Relaxed structures: CdZnTe2

One point defect at a time was put into CdZnTe2: Zn vacancy; Cd vacancy. The perfect cell has 36 atoms. Its lattice was held, and the atoms relaxed.

A neutral Zn vacancy in CdZnTe2 (P3m1), 36-atom cell, relaxed in PBE (VASP):
{"group": "R3m", "cell": {"a": 13.527, "c": 22.374}, "sites": [["Cd", "9b", 0.1047, 0.2094, 0.1116], ["Cd", "9b", 0.108, 0.554, 0.449], ["Cd", "9b", 0.1109, 0.5554, 0.1144], ["Te", "3a", 0, 0, 0.0498], ["Te", "3a", 0, 0, 0.3979], ["Te", "3a", 0, 0, 0.7325], ["Te", "9b", 0.1103, 0.5552, 0.2419], ["Te", "9b", 0.1105, 0.221, 0.2398], ["Te", "9b", 0.1106, 0.2213, 0.9084], ["Te", "18c", 0.0005, 0.3347, 0.7305], ["Zn", "3a", 0, 0, 0.2775], ["Zn", "3a", 0, 0, 0.6122], ["Zn", "18c", 0.0044, 0.3334, 0.943]]}

A neutral Cd vacancy in CdZnTe2 (P3m1), 36-atom cell, relaxed in PBE (VASP):
{"group": "R3m", "cell": {"a": 13.527, "c": 22.374}, "sites": [["Cd", "3a", 0, 0, 0.2255], ["Cd", "3a", 0, 0, 0.5558], ["Cd", "18c", 0.0099, 0.3392, 0.5561], ["Te", "3a", 0, 0, 0.0097], ["Te", "3a", 0, 0, 0.3527], ["Te", "3a", 0, 0, 0.6833], ["Te", "9b", 0.1953, 0.0977, 0.8438], ["Te", "9b", 0.2212, 0.4423, 0.1749], ["Te", "9b", 0.2219, 0.4438, 0.8422], ["Te", "18c", 0.0018, 0.3335, 0.685], ["Zn", "9b", 0.2117, 0.1058, 0.0551], ["Zn", "9b", 0.221, 0.442, 0.0541], ["Zn", "9b", 0.2215, 0.1108, 0.7253]]}
